Computed properties of FeSnSi2 (Cmcm)

This crystal was derived from FeAlSi2 (Cmcm) by replacing Al by Sn.

How was it computed?
r2SCAN: meta-GGA DFT (VASP), gave the structure
PBEsol: plane-wave DFT (GPAW), relaxed for itself
RPA@r2SCAN: random-phase approximation (VASP), at the r2SCAN geometry

Computing times, on virtual CPUs of a shared Intel Xeon server
Method | k-points | One run
r2SCAN (VASP) | 11×11×5 | not given
r2SCAN (GPAW) | 11×11×5 | 5.3 min on 8 CPUs
PBEsol (GPAW) | 11×11×5 | 3.5 min on 4 CPUs
r2SCAN-L (VASP) | 11×11×5 | not given
revTPSS (VASP) | 11×11×5 | not given
RPA@r2SCAN (VASP) | n/a | not given
One run is the wall time to compute the 8-atom cell from scratch, at fixed geometry with those k-points, plus any analysis of its bands, orbitals and charges, which differs between methods. The RPA's time for a cell covers about twenty starts of its program, on the primitive cell and several k-meshes, which count as one run.

The properties listed below are for a state with no moment on Fe. The RPA's numerical error is about 5 meV per atom in a crystal with a clear gap and 15 in one without, or at times three times that, so it doesn't resolve smaller differences. Its formation energies count from magnetic elements whose own energies can be 0.1 to 0.2 eV per atom off. The density of states is a broadened average over interpolated bands, and can be 20% or more from the value at the Fermi level itself.

Where are the atoms?
The crystal is orthorhombic (Cmcm). Its primitive cell in extended XYZ format, in Å:
8
Lattice="0 1.8422 -4.301 0 1.8422 4.301 7.4681 0 0" pbc="T T T"
Sn 1.867 1.842 3.727
Sn 5.601 1.842 -3.727
Si 4.049 1.842 -1.279
Si 3.419 1.842 1.279
Si 0.315 1.842 1.279
Si 7.153 1.842 -1.279
Fe 1.867 1.842 -2.403
Fe 5.601 1.842 2.403

What does the calculation predict?
Formation energy (eV/atom): r2SCAN gives 0.213, PBEsol gives −0.112, RPA@r2SCAN gives 0.086
Volume per atom (Å³): r2SCAN gives 14.79, PBEsol gives 14.72
Density of states at E_F (states/eV per atom): r2SCAN gives 0.39, PBEsol gives 0.45

It has no band gap in r2SCAN, and the states at the Fermi level are mainly Fe d. The machine-learned potential SevenNet-0 has no result, as it relaxes the crystal to another structure.

What is known of its stability?
In r2SCAN it is unstable against its elements.